Relaxed structures: Rb2PdAgF6

In Rb2PdAgF6, one Rb atom in 6 was replaced by Ca or Ba. All runs used one cell of 30 atoms, in which the atoms and the lattice relaxed.

Rb2PdAgF6 (I4/mmm), relaxed in r2SCAN:
{"group": "I4/mmm", "cell": {"a": 6.117, "c": 8.776}, "sites": [["Ag", "2a", 0, 0, 0], ["F", "4e", 0, 0, 0.2499], ["F", "8h", 0.2313, 0.2313, 0.5], ["Pd", "2b", 0, 0, 0.5], ["Rb", "4d", 0, 0.5, 0.25]]}

Rb2PdAgF6 (I4/mmm), relaxed in HSE06 (doubtful: a missing or small moment may come from starting with too little spin, or none):
{"group": "I4/mmm", "cell": {"a": 6.214, "c": 8.883}, "sites": [["Ag", "2a", 0, 0, 0], ["F", "4e", 0, 0, 0.2482], ["F", "8h", 0.2232, 0.2232, 0.5], ["Pd", "2b", 0, 0, 0.5], ["Rb", "4d", 0, 0.5, 0.25]]}

Ca substituting for Rb in Rb2PdAgF6 (I4/mmm), 1 in 6, relaxed in PBEsol:
{"group": "I-4m2", "cell": {"a": 6.143, "c": 25.733}, "sites": [["Ag", "2b", 0, 0, 0.5], ["Ag", "4e", 0, 0, 0.1655], ["Ca", "2c", 0, 0.5, 0.25], ["F", "4e", 0, 0, 0.0788], ["F", "4e", 0, 0, 0.2511], ["F", "4e", 0, 0, 0.4045], ["F", "8g", 0.2452, 0.2452, 0], ["F", "16j", 0.2135, 0.2751, 0.3185], ["Pd", "2a", 0, 0, 0], ["Pd", "4e", 0, 0, 0.3265], ["Rb", "2d", 0, 0.5, 0.75], ["Rb", "4f", 0, 0.5, 0.0876], ["Rb", "4f", 0, 0.5, 0.576]]}

Ca substituting for Rb in Rb2PdAgF6 (I4/mmm), 1 in 6, relaxed in r2SCAN:
{"group": "I-4m2", "cell": {"a": 6.19, "c": 25.661}, "sites": [["Ag", "2b", 0, 0, 0.5], ["Ag", "4e", 0, 0, 0.1653], ["Ca", "2c", 0, 0.5, 0.25], ["F", "4e", 0, 0, 0.077], ["F", "4e", 0, 0, 0.2521], ["F", "4e", 0, 0, 0.4041], ["F", "8g", 0.246, 0.246, 0], ["F", "16j", 0.2136, 0.277, 0.3183], ["Pd", "2a", 0, 0, 0], ["Pd", "4e", 0, 0, 0.3267], ["Rb", "2d", 0, 0.5, 0.75], ["Rb", "4f", 0, 0.5, 0.0877], ["Rb", "4f", 0, 0.5, 0.5771]]}

Ca substituting for Rb in Rb2PdAgF6 (I4/mmm), 1 in 6, relaxed in HSE06 (doubtful: a missing or small moment may come from starting with too little spin, or none):
{"group": "I-4m2", "cell": {"a": 6.238, "c": 26.194}, "sites": [["Ag", "2b", 0, 0, 0.5], ["Ag", "4e", 0, 0, 0.1651], ["Ca", "2c", 0, 0.5, 0.25], ["F", "4e", 0, 0, 0.0738], ["F", "4e", 0, 0, 0.2534], ["F", "4e", 0, 0, 0.3998], ["F", "8g", 0.2449, 0.2449, 0], ["F", "16j", 0.2125, 0.2746, 0.3178], ["Pd", "2a", 0, 0, 0], ["Pd", "4e", 0, 0, 0.3254], ["Rb", "2d", 0, 0.5, 0.75], ["Rb", "4f", 0, 0.5, 0.0899], ["Rb", "4f", 0, 0.5, 0.5742]]}

Ba substituting for Rb in Rb2PdAgF6 (I4/mmm), 1 in 6, relaxed in PBEsol:
{"group": "I-4m2", "cell": {"a": 6.166, "c": 25.946}, "sites": [["Ag", "2b", 0, 0, 0.5], ["Ag", "4e", 0, 0, 0.1651], ["Ba", "2c", 0, 0.5, 0.25], ["F", "4e", 0, 0, 0.0775], ["F", "4e", 0, 0, 0.2535], ["F", "4e", 0, 0, 0.4082], ["F", "8g", 0.2436, 0.2436, 0], ["F", "16j", 0.2278, 0.2613, 0.3259], ["Pd", "2a", 0, 0, 0], ["Pd", "4e", 0, 0, 0.3306], ["Rb", "2d", 0, 0.5, 0.75], ["Rb", "4f", 0, 0.5, 0.0824], ["Rb", "4f", 0, 0.5, 0.579]]}

Ba substituting for Rb in Rb2PdAgF6 (I4/mmm), 1 in 6, relaxed in r2SCAN:
{"group": "I-4m2", "cell": {"a": 6.214, "c": 25.924}, "sites": [["Ag", "2b", 0, 0, 0.5], ["Ag", "4e", 0, 0, 0.165], ["Ba", "2c", 0, 0.5, 0.25], ["F", "4e", 0, 0, 0.0761], ["F", "4e", 0, 0, 0.2549], ["F", "4e", 0, 0, 0.4072], ["F", "8g", 0.2448, 0.2448, 0], ["F", "16j", 0.2295, 0.2622, 0.3262], ["Pd", "2a", 0, 0, 0], ["Pd", "4e", 0, 0, 0.3309], ["Rb", "2d", 0, 0.5, 0.75], ["Rb", "4f", 0, 0.5, 0.0822], ["Rb", "4f", 0, 0.5, 0.5798]]}

Ba substituting for Rb in Rb2PdAgF6 (I4/mmm), 1 in 6, relaxed in HSE06 (doubtful: a missing or small moment may come from starting with too little spin, or none):
{"group": "I-4m2", "cell": {"a": 6.267, "c": 26.457}, "sites": [["Ag", "2b", 0, 0, 0.5], ["Ag", "4e", 0, 0, 0.1649], ["Ba", "2c", 0, 0.5, 0.25], ["F", "4e", 0, 0, 0.0729], ["F", "4e", 0, 0, 0.2571], ["F", "4e", 0, 0, 0.4026], ["F", "8g", 0.2441, 0.2441, 0], ["F", "16j", 0.227, 0.2622, 0.3249], ["Pd", "2a", 0, 0, 0], ["Pd", "4e", 0, 0, 0.3296], ["Rb", "2d", 0, 0.5, 0.75], ["Rb", "4f", 0, 0.5, 0.0835], ["Rb", "4f", 0, 0.5, 0.5772]]}
